Relaxed structures: Ca3La3Pb2

In Ca3La3Pb2, a fraction x of the Pb atoms was replaced by Cd. Every composition used one cell of 8 atoms with 2 of these sites, and the atoms and the lattice relaxed.

Ca3La3Pb2 (R-3m), relaxed in PBEsol:
{"group": "R-3m", "cell": {"a": 6.974, "c": 17.859}, "sites": [["Ca", "9d", 0, 0.5, 0.5], ["La", "9e", 0, 0.5, 0], ["Pb", "3a", 0, 0, 0], ["Pb", "3b", 0, 0, 0.5]]}

Ca3La3CdPb (R-3m), unstable to distortion according to a learned potential, relaxed in r2SCAN:
{"group": "R-3m", "cell": {"a": 7.087, "c": 18.204}, "sites": [["Ca", "9d", 0, 0.5, 0.5], ["Cd", "3a", 0, 0, 0], ["La", "9e", 0, 0.5, 0], ["Pb", "3b", 0, 0, 0.5]]}
